Relaxed structures: Zn5SSe2Te2

One point defect at a time was put into Zn5SSe2Te2: Zn vacancy (next to 4 Te); Se-on-Te antisite (site 1 of 2). The perfect cell has 30 atoms. Its lattice was held, and the atoms relaxed.

Zn5SSe2Te2 (Cm), relaxed in PBEsol:
{"group": "Cm", "cell": {"a": 7.056, "b": 4.074, "c": 16.771, "beta": 98.06}, "sites": [["S", "2a", 0.2496, 0, 0.749], ["Se", "2a", 0.1451, 0.5, 0.9354], ["Se", "2a", 0.3548, 0.5, 0.564], ["Te", "2a", 0.0476, 0, 0.1427], ["Te", "2a", 0.4534, 0, 0.3602], ["Zn", "2a", 0.006, 0.5, 0.5179], ["Zn", "2a", 0.0997, 0, 0.2991], ["Zn", "2a", 0.1939, 0.5, 0.0815], ["Zn", "2a", 0.2963, 0, 0.889], ["Zn", "2a", 0.4037, 0.5, 0.7112]]}

A neutral Zn vacancy (next to 4 Te) in Zn5SSe2Te2 (Cm), 30-atom cell, spin-polarized, relaxed in PBEsol:
29
Lattice="-6.1108 -3.5281 0 -6.1108 3.5281 0 2.0369 -1.176 -16.605" pbc="T T T"
Se -4.077 -2.35 -15.544
Se -6.111 1.176 -15.544
Se -2.041 1.178 -15.544
Zn -8.15 0.005 -14.758
Zn -0.006 -0.001 -14.758
Zn -4.072 -0.001 -14.749
S -8.148 0 -12.433
S -4.074 0 -12.421
S 0 0 -12.433
Zn -10.184 -1.17 -11.779
Zn -6.116 -1.179 -11.779
Zn -2.032 -1.179 -11.778
Se -10.182 -1.169 -9.334
Se -6.116 -1.182 -9.334
Se -2.026 -1.182 -9.333
Zn -4.072 -2.353 -8.531
Zn -6.107 1.174 -8.533
Zn -2.035 1.175 -8.531
Te -4.073 -2.074 -5.918
Te -5.871 1.037 -5.916
Te -2.278 1.036 -5.918
Zn -6.108 -3.528 -5.089
Zn -8.147 -0.002 -5.089
Te -4.075 0.001 -2.597
Te -6.113 -3.526 -2.41
Te -8.15 0 -2.41
Zn -6.029 -1.126 -1.367
Zn -2.118 -1.129 -1.367
Zn -4.076 2.257 -1.367

A neutral Se-on-Te antisite (site 1 of 2) in Zn5SSe2Te2 (Cm), 30-atom cell, relaxed in PBEsol:
30
Lattice="-6.1108 -3.5281 0 -6.1108 3.5281 0 2.0369 -1.176 -16.605" pbc="T T T"
Se -4.062 -2.345 -15.578
Se -6.122 1.182 -15.578
Se -2.037 1.162 -15.578
Zn -6.107 -3.526 -14.79
Zn -8.147 -0.004 -14.79
Zn -4.077 0.002 -14.785
S -6.107 -3.526 -12.456
S -8.147 -0.004 -12.456
S -4.077 0.002 -12.451
Zn -10.184 -1.174 -11.807
Zn -6.112 -1.177 -11.807
Zn -2.035 -1.177 -11.814
Se -10.185 -1.166 -9.352
Se -6.12 -1.18 -9.352
Se -2.03 -1.18 -9.357
Zn -4.074 -2.337 -8.57
Zn -6.1 1.17 -8.57
Zn -2.05 1.168 -8.57
Te -4.074 -2.32 -5.939
Te -6.084 1.16 -5.939
Te -2.064 1.16 -5.939
Zn -8.148 0 -4.962
Zn 0 0 -4.962
Zn -4.074 0 -4.806
Te -8.148 0 -2.363
Te 0 0 -2.363
Se -4.074 0 -2.344
Zn -6.017 -1.121 -1.417
Zn -2.13 -1.122 -1.417
Zn -4.074 2.244 -1.417
